Relaxed structures: CrB

A uniaxial stress strained CrB along [100]. Positive strain is tensile. The atoms and the rest of the lattice relaxed, so that the only stress is the imposed one.

CrB (I41/amd), -0.5% uniaxial strain along [100], relaxed in PBEsol (Quantum ESPRESSO) (doubtful):
{"group": "Imma", "cell": {"a": 2.879, "b": 2.897, "c": 15.552}, "sites": [["B", "4e", 0, 0.25, 0.4673], ["B", "4e", 0, 0.25, 0.7828], ["Cr", "4e", 0, 0.25, 0.3225], ["Cr", "4e", 0, 0.25, 0.9273]]}

CrB (I41/amd), -1% uniaxial strain along [100], relaxed in PBEsol (Quantum ESPRESSO) (doubtful):
{"group": "Imma", "cell": {"a": 2.864, "b": 2.902, "c": 15.565}, "sites": [["B", "4e", 0, 0.25, 0.0327], ["B", "4e", 0, 0.25, 0.7171], ["Cr", "4e", 0, 0.25, 0.1775], ["Cr", "4e", 0, 0.25, 0.5727]]}

CrB (I41/amd), -1.5% uniaxial strain along [100], relaxed in PBEsol (Quantum ESPRESSO) (doubtful):
{"group": "Imma", "cell": {"a": 2.85, "b": 2.906, "c": 15.579}, "sites": [["B", "4e", 0, 0.25, 0.4674], ["B", "4e", 0, 0.25, 0.7829], ["Cr", "4e", 0, 0.25, 0.3225], ["Cr", "4e", 0, 0.25, 0.9272]]}

CrB (I41/amd), -1.5% uniaxial strain along [100], other dimensions held, relaxed in PBEsol (Quantum ESPRESSO) (doubtful):
{"group": "Imma", "cell": {"a": 2.85, "b": 2.893, "c": 15.537}, "sites": [["B", "4e", 0, 0.25, 0.4673], ["B", "4e", 0, 0.25, 0.7829], ["Cr", "4e", 0, 0.25, 0.3226], ["Cr", "4e", 0, 0.25, 0.9272]]}
